Relaxed structures: SrPd2Al3

In SrPd2Al3, every Pd atom was replaced by Li or Ag. Each began in the structure of SrPd2Al3, and the atoms and the lattice relaxed within its symmetry.

SrPd2Al3 (P6/mmm), relaxed in LDA (VASP):
{"group": "P6/mmm", "cell": {"a": 5.507, "c": 4.129}, "sites": [["Al", "3g", 0, 0.5, 0.5], ["Pd", "2c", "1/3", "2/3", 0], ["Sr", "1a", 0, 0, 0]]}

SrPd2Al3 (P6/mmm), relaxed in SG4 (VASP):
{"group": "P6/mmm", "cell": {"a": 5.549, "c": 4.17}, "sites": [["Al", "3g", 0, 0.5, 0.5], ["Pd", "2c", "1/3", "2/3", 0], ["Sr", "1a", 0, 0, 0]]}

SrPd2Al3 (P6/mmm), relaxed in LAK (VASP):
{"group": "P6/mmm", "cell": {"a": 5.597, "c": 4.292}, "sites": [["Al", "3g", 0, 0.5, 0.5], ["Pd", "2c", "1/3", "2/3", 0], ["Sr", "1a", 0, 0, 0]]}

SrPd2Al3 (P6/mmm), relaxed in HISS (our DFT code):
{"group": "P6/mmm", "cell": {"a": 5.597, "c": 4.171}, "sites": [["Al", "3g", 0, 0.5, 0.5], ["Pd", "2c", "1/3", "2/3", 0], ["Sr", "1a", 0, 0, 0]]}

SrLi2Al3 (P6/mmm), relaxed in PBEsol (our DFT code):
{"group": "P6/mmm", "cell": {"a": 5.566, "c": 4.482}, "sites": [["Al", "3g", 0, 0.5, 0.5], ["Li", "2c", "1/3", "2/3", 0], ["Sr", "1a", 0, 0, 0]]}

SrLi2Al3 (P6/mmm), relaxed in LDA (VASP):
{"group": "P6/mmm", "cell": {"a": 5.513, "c": 4.434}, "sites": [["Al", "3g", 0, 0.5, 0.5], ["Li", "2c", "1/3", "2/3", 0], ["Sr", "1a", 0, 0, 0]]}

SrLi2Al3 (P6/mmm), relaxed in SG4 (VASP):
{"group": "P6/mmm", "cell": {"a": 5.567, "c": 4.484}, "sites": [["Al", "3g", 0, 0.5, 0.5], ["Li", "2c", "1/3", "2/3", 0], ["Sr", "1a", 0, 0, 0]]}

SrLi2Al3 (P6/mmm), relaxed in LAK (VASP):
{"group": "P6/mmm", "cell": {"a": 5.577, "c": 4.526}, "sites": [["Al", "3g", 0, 0.5, 0.5], ["Li", "2c", "1/3", "2/3", 0], ["Sr", "1a", 0, 0, 0]]}

SrLi2Al3 (P6/mmm), relaxed in HISS (our DFT code):
{"group": "P6/mmm", "cell": {"a": 5.573, "c": 4.56}, "sites": [["Al", "3g", 0, 0.5, 0.5], ["Li", "2c", "1/3", "2/3", 0], ["Sr", "1a", 0, 0, 0]]}

SrLi2Al3 (P6/mmm), relaxed in HSE06 (our DFT code):
{"group": "P6/mmm", "cell": {"a": 5.579, "c": 4.553}, "sites": [["Al", "3g", 0, 0.5, 0.5], ["Li", "2c", "1/3", "2/3", 0], ["Sr", "1a", 0, 0, 0]]}

SrAg2Al3 (P6/mmm), relaxed in SG4 (VASP):
{"group": "P6/mmm", "cell": {"a": 5.6, "c": 4.372}, "sites": [["Ag", "2c", "1/3", "2/3", 0], ["Al", "3g", 0, 0.5, 0.5], ["Sr", "1a", 0, 0, 0]]}

SrAg2Al3 (P6/mmm), relaxed in LAK (VASP):
{"group": "P6/mmm", "cell": {"a": 5.668, "c": 4.51}, "sites": [["Ag", "2c", "1/3", "2/3", 0], ["Al", "3g", 0, 0.5, 0.5], ["Sr", "1a", 0, 0, 0]]}

SrAg2Al3 (P6/mmm), relaxed in HISS (our DFT code):
{"group": "P6/mmm", "cell": {"a": 5.618, "c": 4.459}, "sites": [["Ag", "2c", "1/3", "2/3", 0], ["Al", "3g", 0, 0.5, 0.5], ["Sr", "1a", 0, 0, 0]]}

SrAg2Al3 (P6/mmm), relaxed in HSE06 (our DFT code):
{"group": "P6/mmm", "cell": {"a": 5.632, "c": 4.453}, "sites": [["Ag", "2c", "1/3", "2/3", 0], ["Al", "3g", 0, 0.5, 0.5], ["Sr", "1a", 0, 0, 0]]}

SrAg2Al3 (P6/mmm), held on the lattice of SrPd2Al3, relaxed in r2SCAN (our DFT code):
{"group": "P6/mmm", "cell": {"a": 5.577, "c": 4.197}, "sites": [["Ag", "2c", "1/3", "2/3", 0], ["Al", "3g", 0, 0.5, 0.5], ["Sr", "1a", 0, 0, 0]]}

SrAg2Al3 (P6/mmm), held on the lattice of SrPd2Al3, relaxed in PBEsol (our DFT code):
{"group": "P6/mmm", "cell": {"a": 5.55, "c": 4.164}, "sites": [["Ag", "2c", "1/3", "2/3", 0], ["Al", "3g", 0, 0.5, 0.5], ["Sr", "1a", 0, 0, 0]]}

SrAg2Al3 (P6/mmm), held on the lattice of SrPd2Al3, relaxed in LDA (VASP):
{"group": "P6/mmm", "cell": {"a": 5.507, "c": 4.129}, "sites": [["Ag", "2c", "1/3", "2/3", 0], ["Al", "3g", 0, 0.5, 0.5], ["Sr", "1a", 0, 0, 0]]}

SrAg2Al3 (P6/mmm), held on the lattice of SrPd2Al3, relaxed in SG4 (VASP):
{"group": "P6/mmm", "cell": {"a": 5.549, "c": 4.17}, "sites": [["Ag", "2c", "1/3", "2/3", 0], ["Al", "3g", 0, 0.5, 0.5], ["Sr", "1a", 0, 0, 0]]}

SrAg2Al3 (P6/mmm), held on the lattice of SrPd2Al3, relaxed in LAK (VASP):
{"group": "P6/mmm", "cell": {"a": 5.597, "c": 4.292}, "sites": [["Ag", "2c", "1/3", "2/3", 0], ["Al", "3g", 0, 0.5, 0.5], ["Sr", "1a", 0, 0, 0]]}

SrAg2Al3 (P6/mmm), held on the lattice of SrPd2Al3, relaxed in HISS (our DFT code):
{"group": "P6/mmm", "cell": {"a": 5.597, "c": 4.171}, "sites": [["Ag", "2c", "1/3", "2/3", 0], ["Al", "3g", 0, 0.5, 0.5], ["Sr", "1a", 0, 0, 0]]}

SrAg2Al3 (P6/mmm), held on the lattice of SrPd2Al3, relaxed in HSE06 (our DFT code):
{"group": "P6/mmm", "cell": {"a": 5.614, "c": 4.162}, "sites": [["Ag", "2c", "1/3", "2/3", 0], ["Al", "3g", 0, 0.5, 0.5], ["Sr", "1a", 0, 0, 0]]}
